Relaxed structures: TaNbC2

The amount of S in TaNbC2 was varied, by putting it in place of one C atom (site 5 of 8) in cells of 48 and 16 atoms. In each cell the atoms and the lattice relaxed.

S substituting for C (site 5 of 8) in TaNbC2 (R3m), 4.17% S, relaxed in r2SCAN:
48
Lattice="-0.0006 5.5139 -0.0004 4.7742 2.7564 -0.0008 -1.5888 -0.9173 -20.8141" pbc="T T T"
Ta -1.588 -0.917 -20.81
Ta 0.003 1.84 -20.8
Ta 1.595 4.596 -20.8
C 0.002 0.001 -19.511
C 1.594 2.758 -19.512
C 3.185 5.516 -19.512
Ta 1.596 0.921 -18.223
Ta -0.002 3.678 -18.225
Ta 3.184 3.673 -18.225
C 3.184 1.838 -16.954
C 0.003 1.838 -16.945
C 1.593 4.597 -16.946
Ta -0.019 -0.011 -15.669
Ta 1.612 2.748 -15.67
Ta 3.185 5.536 -15.671
C 1.591 0.918 -14.405
C 0.002 3.676 -14.402
C 3.184 3.678 -14.403
Nb 0 1.84 -13.138
Nb 1.593 4.594 -13.138
Nb 3.185 1.839 -12.977
C -0.036 -0.021 -11.786
C 1.63 2.733 -11.785
C 3.182 5.559 -11.786
Nb 1.408 0.813 -10.557
Nb 0.18 3.57 -10.559
Nb 3.181 3.885 -10.56
C 0.002 1.838 -9.113
S 3.184 1.838 -9.096
C 1.592 4.596 -9.113
Nb 0.195 0.112 -7.668
Nb 1.404 2.869 -7.667
Nb 3.186 5.295 -7.667
C 1.627 0.939 -6.402
C 3.185 3.635 -6.403
C -0.034 3.699 -6.402
Ta 3.183 1.838 -5.228
Ta 0 1.84 -5.071
Ta 1.593 4.594 -5.072
C 0.006 0.004 -3.856
C 1.587 2.759 -3.859
C 3.183 5.509 -3.86
Nb 1.618 0.934 -2.54
Nb -0.022 3.684 -2.539
Nb 3.178 3.653 -2.539
C 0 1.837 -1.243
C 3.184 1.838 -1.233
C 1.59 4.596 -1.244

S substituting for C (site 5 of 8) in TaNbC2 (R3m), 4.17% S, relaxed in PBEsol:
48
Lattice="-0.0008 5.4778 -0.0002 4.7428 2.7382 -0.0005 -1.5794 -0.9119 -20.6742" pbc="T T T"
Ta -1.578 -0.911 -20.668
Ta 0 1.828 -20.665
Ta 1.583 4.564 -20.665
C 0.001 0.001 -19.382
C 1.583 2.738 -19.382
C 3.162 5.48 -19.382
Ta 1.581 0.913 -18.1
Ta 0.001 3.651 -18.1
Ta 3.162 3.653 -18.1
C 0.002 1.826 -16.827
C 3.161 1.825 -16.832
C 1.581 4.566 -16.827
Ta -0.01 -0.006 -15.559
Ta 1.591 2.735 -15.559
Ta 3.163 5.488 -15.559
C 1.58 0.912 -14.294
C 0.001 3.652 -14.292
C 3.162 3.653 -14.292
Nb -0.001 1.827 -13.021
Nb 1.581 4.564 -13.021
Nb 3.164 1.827 -12.915
C -0.038 -0.022 -11.704
C 1.62 2.715 -11.704
C 3.16 5.524 -11.704
Nb 1.416 0.818 -10.48
Nb 0.162 3.557 -10.482
Nb 3.161 3.84 -10.482
C 0.001 1.826 -9.051
C 1.581 4.566 -9.051
S 3.162 1.826 -9.038
Nb 0.174 0.101 -7.623
Nb 1.411 2.839 -7.621
Nb 3.164 5.28 -7.621
C 1.618 0.934 -6.367
C 3.164 3.609 -6.367
C -0.036 3.675 -6.367
Ta 3.162 1.825 -5.168
Ta 0.001 1.827 -5.064
Ta 1.582 4.565 -5.064
C 0.004 0.002 -3.831
C 1.578 2.741 -3.833
C 3.162 5.474 -3.834
Nb 1.595 0.921 -2.527
Nb 3.159 3.64 -2.528
Nb -0.012 3.656 -2.528
C 0 1.825 -1.244
C 3.163 1.826 -1.239
C 1.58 4.565 -1.245

S substituting for C (site 5 of 8) in TaNbC2 (R3m), 4.17% S, relaxed in HSE06:
48
Lattice="-0.0006 5.4892 -0.0007 4.7529 2.7441 -0.0013 -1.58 -0.9122 -20.7119" pbc="T T T"
Ta 0.007 1.832 -20.701
Ta 1.589 4.579 -20.702
C 0.004 0.002 -19.418
C 1.589 2.746 -19.418
C 3.172 5.492 -19.419
Ta 1.593 0.919 -18.13
Ta -0.003 3.665 -18.135
Ta 3.171 3.654 -18.135
C 0.004 1.831 -16.855
C 3.171 1.831 -16.865
C 1.587 4.577 -16.856
Ta -0.02 -0.012 -15.58
Ta 1.608 2.736 -15.582
Ta 3.173 5.513 -15.583
C 1.585 0.915 -14.318
C 0.003 3.661 -14.315
C 3.172 3.661 -14.316
Nb 0.002 1.833 -13.063
Nb 1.588 4.574 -13.064
Nb 3.172 1.831 -12.905
C -0.034 -0.02 -11.72
C 1.622 2.722 -11.72
C 3.167 5.533 -11.721
Nb 1.402 0.81 -10.5
Nb 0.178 3.555 -10.504
Nb 3.167 3.866 -10.504
C 0.002 1.83 -9.072
S 3.171 1.831 -9.053
C 1.585 4.576 -9.072
Nb 0.196 0.113 -7.641
Nb 1.399 2.858 -7.639
Nb 3.174 5.271 -7.639
C 1.618 0.934 -6.384
C 3.173 3.621 -6.385
C -0.031 3.682 -6.385
Ta 3.169 1.83 -5.211
Ta -0.001 1.833 -5.05
Ta 1.586 4.572 -5.051
C 0.006 0.003 -3.837
C 1.581 2.746 -3.843
C 3.168 5.486 -3.843
Nb 1.618 0.934 -2.537
Nb 3.162 3.633 -2.534
Nb -0.026 3.667 -2.534
C 0.001 1.829 -1.251
C 1.583 4.576 -1.251
C 3.17 1.83 -1.237
Ta 0 0 -0.005

S substituting for C (site 5 of 8) in TaNbC2 (R3m), 12.5% S, relaxed in r2SCAN:
16
Lattice="1.5876 2.7497 0 -1.5876 2.7497 0 0 -1.8332 21.6191" pbc="T T T"
Ta 0 0 0.044
C 0 3.666 1.353
Ta 0 1.833 2.656
C 0 0 3.926
Ta 0 3.666 5.176
C 0 1.833 6.473
Nb 0 0 7.823
C 0 3.666 9.099
Nb 0 1.833 10.23
S 0 0 12.166
Nb 0 3.666 14.071
C 0 1.833 15.254
Ta 0 0 16.496
C 0 3.666 17.806
Nb 0 1.833 19.149
C 0 0 20.42

S substituting for C (site 5 of 8) in TaNbC2 (R3m), 12.5% S, relaxed in PBEsol:
16
Lattice="1.5758 2.7294 0 -1.5758 2.7294 0 0 -1.8196 21.5212" pbc="T T T"
Ta 0 0 0.044
C 0 3.639 1.345
Ta 0 1.82 2.643
C 0 0 3.909
Ta 0 3.639 5.155
C 0 1.82 6.451
Nb 0 0 7.784
C 0 3.639 9.051
Nb 0 1.82 10.188
S 0 0 12.109
Nb 0 3.639 14.005
C 0 1.82 15.184
Ta 0 0 16.428
C 0 3.639 17.73
Nb 0 1.82 19.061
C 0 0 20.322

S substituting for C (site 5 of 8) in TaNbC2 (R3m), 12.5% S, relaxed in r2SCAN+SOC:
16
Lattice="1.5872 2.7491 0 -1.5872 2.7491 0 0 -1.8327 21.6172" pbc="T T T"
Ta 0 0 0.045
C 0 3.665 1.353
Ta 0 1.833 2.656
C 0 0 3.925
Ta 0 3.665 5.174
C 0 1.833 6.471
Nb 0 0 7.821
C 0 3.665 9.097
Nb 0 1.833 10.229
S 0 0 12.165
Nb 0 3.665 14.071
C 0 1.833 15.254
Ta 0 0 16.495
C 0 3.665 17.805
Nb 0 1.833 19.149
C 0 0 20.42

S substituting for C (site 5 of 8) in TaNbC2 (R3m), 12.5% S, relaxed in HSE06:
16
Lattice="1.5781 2.7333 0 -1.5781 2.7333 0 0 -1.8222 21.5741" pbc="T T T"
Ta 0 0 0.04
C 0 3.644 1.348
Ta 0 1.822 2.651
C 0 0 3.92
Ta 0 3.644 5.172
C 0 1.822 6.469
Nb 0 0 7.81
C 0 3.644 9.074
Nb 0 1.822 10.201
S 0 0 12.141
Nb 0 3.644 14.041
C 0 1.822 15.222
Ta 0 0 16.463
C 0 3.644 17.774
Nb 0 1.822 19.108
C 0 0 20.37

S substituting for C (site 5 of 8) in TaNbC2 (R3m), 12.5% S, relaxed in HISS:
16
Lattice="1.574 2.7262 0 -1.574 2.7262 0 0 -1.8175 21.4989" pbc="T T T"
Ta 0 0 0.041
C 0 3.635 1.344
Ta 0 1.817 2.64
C 0 0 3.907
Ta 0 3.635 5.157
C 0 1.817 6.444
Nb 0 0 7.785
C 0 3.635 9.043
Nb 0 1.817 10.166
S 0 0 12.099
Nb 0 3.635 13.991
C 0 1.817 15.171
Ta 0 0 16.403
C 0 3.635 17.712
Nb 0 1.817 19.04
C 0 0 20.3
